Relaxed structures: K2PdCl4

One point defect at a time was put into K2PdCl4: Cl vacancy; K vacancy; Pd vacancy. The perfect cell has 28 atoms. Its lattice was held, and the atoms relaxed.

A neutral Cl vacancy in K2PdCl4 (P4/mmm), 28-atom cell, spin-polarized, relaxed in PBEsol (VASP):
{"group": "Imm2", "cell": {"a": 9.878, "b": 16.373, "c": 9.878}, "sites": [["Cl", "2a", 0, 0, 0.2392], ["Cl", "2a", 0, 0, 0.7751], ["Cl", "2b", 0, 0.5, 0.2539], ["Cl", "4c", 0.2327, 0, 0.008], ["Cl", "4c", 0.2329, 0.5, 0.9856], ["Cl", "4d", 0, 0.2521, 0.2293], ["Cl", "4d", 0, 0.2542, 0.765], ["Cl", "8e", 0.2321, 0.2493, 0.9975], ["K", "8e", 0.2402, 0.1284, 0.2523], ["K", "8e", 0.2471, 0.3785, 0.2441], ["Pd", "2a", 0, 0, 0.0077], ["Pd", "2b", 0, 0.5, 0.0107], ["Pd", "4d", 0, 0.2518, 0.997]]}

A neutral K vacancy in K2PdCl4 (P4/mmm), 28-atom cell, spin-polarized, relaxed in PBEsol (VASP):
{"group": "Fmmm", "cell": {"a": 13.969, "b": 13.969, "c": 16.373}, "sites": [["Cl", "32p", 0.1158, 0.1393, 0.1274], ["Cl", "32p", 0.116, 0.1305, 0.3743], ["K", "4b", 0, 0, 0.5], ["K", "8e", 0.25, 0.25, 0], ["K", "8f", 0.25, 0.25, 0.25], ["K", "8i", 0, 0, 0.2407], ["Pd", "16m", 0, 0.2461, 0.3731]]}

A neutral Pd vacancy in K2PdCl4 (P4/mmm), 28-atom cell, spin-polarized, relaxed in r2SCAN (VASP):
{"group": "I4/mmm", "cell": {"a": 9.987, "c": 16.322}, "sites": [["Cl", "8i", 0, 0.2465, 0], ["Cl", "8j", 0, 0.2301, 0.5], ["Cl", "16n", 0, 0.231, 0.2588], ["K", "16m", 0.2397, 0.2397, 0.1219], ["Pd", "2b", 0, 0, 0.5], ["Pd", "4e", 0, 0, 0.2604]]}

A neutral Pd vacancy in K2PdCl4 (P4/mmm), 28-atom cell, spin-polarized, relaxed in PBEsol (VASP):
{"group": "I4/mmm", "cell": {"a": 9.878, "c": 16.373}, "sites": [["Cl", "8i", 0, 0.2498, 0], ["Cl", "8j", 0, 0.2305, 0.5], ["Cl", "16n", 0, 0.2311, 0.2595], ["K", "16m", 0.2384, 0.2384, 0.1213], ["Pd", "2b", 0, 0, 0.5], ["Pd", "4e", 0, 0, 0.2612]]}
